SnGe2SiO8 (P3m1)

The starting structure is that of SiO2 (P6_3/mmc), with 1/2 of the Si replaced by Ge and 1/4 of the Si replaced by Sn in one ordered arrangement.

Method
The geometry is from PBEsol (our DFT code, 420 eV cutoff) under symmetry constraints. Single-point runs followed with the hybrid HSE06 (VASP). Values from the machine-learned potential MACE-MPA-0+D3(BJ) follow a separate relaxation.

Computing times, on virtual CPUs of a shared Intel Xeon (Granite Rapids) server
Method | k-points | One run
PBEsol (our DFT code) | 5×5×3 | 62 s on 1 CPU
r2SCAN (VASP) | 5×5×3 | not given
HSE06 (VASP) | 3×3×2 | not given
MACE-MPA-0+D3(BJ) | n/a | under 1 s on 1 CPU
One run is the wall time to compute the 12-atom cell from scratch, at fixed geometry with those k-points, plus any analysis of its bands, orbitals and charges, which differs between methods.

A machine-learned potential finds that this structure, once disturbed, distorts and gains at least 99 meV per atom.

Structure
The crystal is trigonal (P3m1). Its primitive cell in fractional coordinates:
a, b, c = 5.678, 5.678, 9.299 Å; α, β, γ = 90°, 90°, 120°
O 0 0.5 0.9912
O 0.5129 0.0258 0.5154
O 0.5129 0.4871 0.5154
O 0.5 0.5 0.9912
O 0.6667 0.3333 0.7468
O 0.3333 0.6667 0.2363
O 0.9742 0.4871 0.5154
O 0.5 0 0.9912
Si 0.6667 0.3333 0.5733
Ge 0.6667 0.3333 0.9315
Ge 0.3333 0.6667 0.051
Sn 0.3333 0.6667 0.4414

Properties
Property | Method and value
Band gap (eV) | PBEsol gives 2.71, HSE06 gives 4.66
Formation energy (eV/atom) | PBEsol gives −1.764
Volume per atom (Å³) | PBEsol gives 21.64, MACE-MPA-0+D3(BJ) gives 22.00
Harmonic-mean electron mass (m_e) | PBEsol gives 0.397
Harmonic-mean hole mass (m_e) | PBEsol gives 2.80

In PBEsol the gap is direct; the valence edge is mainly O p; the conduction edge is mainly Ge s, O s and Sn s.

Stability
At 0 K, PBEsol finds it unstable, with imaginary vibration at the zone centre (down to 141i cm⁻¹).